Cubic MoPtPdCu from first principles

This crystal was modelled from FePtPdCu (F-43m) by replacing Fe by Co, then replacing Co by Mo.

Method
PBEsol: plane-wave DFT (our DFT code), gave the structure
HSE06: hybrid DFT (our DFT code), relaxed for itself
PET-OMat-S: machine-learned potential, relaxed for itself
r2SCAN: meta-GGA DFT (VASP), relaxed for itself

Computing times, on virtual CPUs of a shared AMD EPYC server
Method | k-points | One run
PBEsol (our DFT code) | 11×11×11 | 26 s on 1 CPU
r2SCAN (VASP) | 11×11×11 | not given
TASK (VASP) | 11×11×11 | not given
HSE06 (our DFT code) | 9×9×9 | 52 s on 4 CPUs
RPA@PBEsol (VASP) | n/a | not given
PET-OMat-S | n/a | under 1 s on 1 CPU
PBEsol+DMFT (w2dynamics) | 18×18×18 | not given
One run is the wall time to compute the 4-atom cell from scratch, at fixed geometry with those k-points, plus any analysis of its bands, orbitals and charges, which differs between methods. The RPA's time for a cell covers about twenty starts of its program, on the primitive cell and several k-meshes, which count as one run. DMFT's k-points and times are for primitive cells, which can have fewer atoms, and one run covers its bands and all the iterations of its loop.

A machine-learned potential finds that this structure, once disturbed, distorts and gains at least 133 meV per atom. The Fermi velocity is from interpolated bands, which at times puts it 10 to 20% too low. HSE06 tends to make a metal's bands too wide and its moments too large, so a GGA is often nearer to measurement. The density of states is a broadened average over interpolated bands, and can be 20% or more from the value at the Fermi level itself.

Structure
Cubic, F-43m (No. 216), with a = 6.119 Å
Mo 4a (0, 0, 0)
Cu 4b (0, 0, 1/2)
Pd 4c (1/4, 1/4, 1/4)
Pt 4d (1/4, 1/4, 3/4)

Properties
Property | PBEsol | HSE06 | PET-OMat-S | r2SCAN
Formation energy (eV/atom) | 0.063 | 0.070 | 0.045 | 0.060
Volume per atom (Å³) | 14.32 | 14.49 | 14.91 | 14.61
Density of states at E_F (states/eV per atom) | 1.10 | 0.89 | n/a | 1.05
Highest phonon at Γ (cm⁻¹) | 181 | 183 | 173 | n/a
Mean Fermi velocity (10⁵ m/s) | 2.3 | 3.0 | n/a | 2.4

It has no band gap in PBEsol. It has none in HSE06 either. Dynamical mean-field theory (PBEsol+DMFT in w2dynamics; U = 3.2 eV and J = 0.53 eV on Mo d; U = 5.1 eV and J = 0.7 eV on Pd d) describes the paramagnet at 600 K. Such results depend on U and J. The paramagnet is a Fermi liquid. It has a mass enhancement of 1.2 and no large unscreened d moment.

Stability
At 0 K, PBEsol finds it unstable against strain, though HSE06 finds no imaginary vibration at the zone centre. In PBEsol it is unstable against its elements. The RPA's numerical error is about 5 meV per atom in a crystal with a clear gap and 15 in one without (40 in a magnetic metal), or at times three times that, so it doesn't resolve smaller differences. In RPA@PBEsol (VASP), at the PBEsol geometry and so with some strain energy, this crystal's formation energy from the elements is 0.041 eV/atom.